Relaxed structures: CoNiSi4

Films of CoNiSi4 with (001) faces were cut to different thicknesses. Each has the bulk's composition, and bare surfaces. Indices refer to the conventional cell of the ordered crystal (C2/m). On the cubic axes of the simpler crystal in which Co and Ni aren't told apart, (001) is of the type {311}. The in-plane lattice was held at the bulk's, and all atoms relaxed.

The (001) surface of CoNiSi4 (C2/m), 6.4 Å film, relaxed in PBEsol (VASP):
12
Lattice="3.7679 0 0 -1.8839 6.2501 0 0 0 18.5891" pbc="T T F"
Si 0 4.553 6.61
Ni 0 2.236 6.878
Si 1.884 6.168 7.189
Si 1.884 1.67 8.053
Co 0 5.685 8.602
Si 0 3.385 8.876
Si 1.884 5.17 9.713
Co 1.884 2.87 9.987
Si 1.884 0.634 10.536
Si 0 2.387 11.401
Ni 0 0.068 11.712
Si 1.884 4.001 11.979

The (001) surface of CoNiSi4 (C2/m), 19.3 Å film, relaxed in PBEsol (VASP):
36
Lattice="3.7679 0 0 -1.8839 6.2501 0 0 0 31.4584" pbc="T T F"
Si 0 4.521 6.553
Ni 0 2.237 6.901
Si 1.884 6.169 7.18
Si 1.884 1.69 8.06
Co 0 5.674 8.539
Si 0 3.409 8.874
Si 1.884 5.137 9.671
Co 1.884 2.849 10.089
Si 1.884 0.588 10.459
Si 0 2.302 11.277
Ni 0 0.035 11.725
Si 1.884 3.997 12.062
Si 0 5.734 12.939
Ni 0 3.458 13.305
Si 0 1.18 13.739
Si 1.884 2.875 14.537
Co 1.884 0.613 14.924
Si 0 4.593 15.352
Si 0 0.017 16.106
Co 1.884 3.997 16.535
Si 1.884 1.734 16.921
Si 0 3.43 17.72
Ni 0 1.151 18.154
Si 1.884 5.125 18.519
Si 1.884 0.613 19.397
Ni 0 4.574 19.733
Si 0 2.307 20.181
Si 1.884 4.021 21
Co 1.884 1.76 21.37
Si 0 5.723 21.788
Si 0 1.2 22.584
Co 1.884 5.186 22.92
Si 1.884 2.919 23.398
Si 0 4.69 24.279
Ni 0 2.372 24.557
Si 0 0.088 24.906
